Relaxed structures: ZrTaV4

In ZrTaV4, every Ta atom was replaced by Ti or Mo. Each began in the structure of ZrTaV4, and the atoms and the lattice relaxed within its symmetry.

ZrTaV4 (F-43m), relaxed in PBEsol (our DFT code):
{"group": "F-43m", "cell": {"a": 7.15}, "sites": [["Ta", "4c", 0.25, 0.25, 0.25], ["V", "16e", 0.125, 0.125, 0.625], ["Zr", "4a", 0, 0, 0]]}

ZrTaV4 (F-43m), relaxed in AM05 (Quantum ESPRESSO):
{"group": "F-43m", "cell": {"a": 7.152}, "sites": [["Ta", "4c", 0.25, 0.25, 0.25], ["V", "16e", 0.125, 0.125, 0.625], ["Zr", "4a", 0, 0, 0]]}

ZrTaV4 (F-43m), relaxed in mBEEF (VASP):
{"group": "F-43m", "cell": {"a": 7.17}, "sites": [["Ta", "4c", 0.25, 0.25, 0.25], ["V", "16e", 0.1249, 0.1249, 0.6249], ["Zr", "4a", 0, 0, 0]]}

ZrTaV4 (F-43m), relaxed in HSE06 (our DFT code):
{"group": "F-43m", "cell": {"a": 7.178}, "sites": [["Ta", "4c", 0.25, 0.25, 0.25], ["V", "16e", 0.1257, 0.1257, 0.6257], ["Zr", "4a", 0, 0, 0]]}

ZrTaV4 (F-43m), relaxed in WC (SIESTA):
{"group": "F-43m", "cell": {"a": 7.174}, "sites": [["Ta", "4c", 0.25, 0.25, 0.25], ["V", "16e", 0.125, 0.125, 0.625], ["Zr", "4a", 0, 0, 0]]}

ZrTiV4 (F-43m), unstable to distortion according to a learned potential, relaxed in AM05 (Quantum ESPRESSO):
{"group": "F-43m", "cell": {"a": 7.142}, "sites": [["Ti", "4c", 0.25, 0.25, 0.25], ["V", "16e", 0.125, 0.125, 0.625], ["Zr", "4a", 0, 0, 0]]}

ZrTiV4 (F-43m), unstable to distortion according to a learned potential, relaxed in r2SCAN (our DFT code):
{"group": "F-43m", "cell": {"a": 7.208}, "sites": [["Ti", "4c", 0.25, 0.25, 0.25], ["V", "16e", 0.1252, 0.1252, 0.6252], ["Zr", "4a", 0, 0, 0]]}

ZrTiV4 (F-43m), unstable to distortion according to a learned potential, relaxed in mBEEF (VASP):
{"group": "F-43m", "cell": {"a": 7.178}, "sites": [["Ti", "4c", 0.25, 0.25, 0.25], ["V", "16e", 0.1251, 0.1251, 0.6251], ["Zr", "4a", 0, 0, 0]]}

ZrTiV4 (F-43m), unstable to distortion according to a learned potential, relaxed in HSE06 (our DFT code):
{"group": "F-43m", "cell": {"a": 7.168}, "sites": [["Ti", "4c", 0.25, 0.25, 0.25], ["V", "16e", 0.1261, 0.1261, 0.6261], ["Zr", "4a", 0, 0, 0]]}

ZrMoV4 (F-43m), relaxed in AM05 (Quantum ESPRESSO):
{"group": "F-43m", "cell": {"a": 7.093}, "sites": [["Mo", "4c", 0.25, 0.25, 0.25], ["V", "16e", 0.125, 0.125, 0.625], ["Zr", "4a", 0, 0, 0]]}

ZrMoV4 (F-43m), relaxed in mBEEF (VASP):
{"group": "F-43m", "cell": {"a": 7.127}, "sites": [["Mo", "4c", 0.25, 0.25, 0.25], ["V", "16e", 0.1251, 0.1251, 0.6251], ["Zr", "4a", 0, 0, 0]]}

ZrMoV4 (F-43m), relaxed in WC (SIESTA):
{"group": "F-43m", "cell": {"a": 7.116}, "sites": [["Mo", "4c", 0.25, 0.25, 0.25], ["V", "16e", 0.125, 0.125, 0.625], ["Zr", "4a", 0, 0, 0]]}
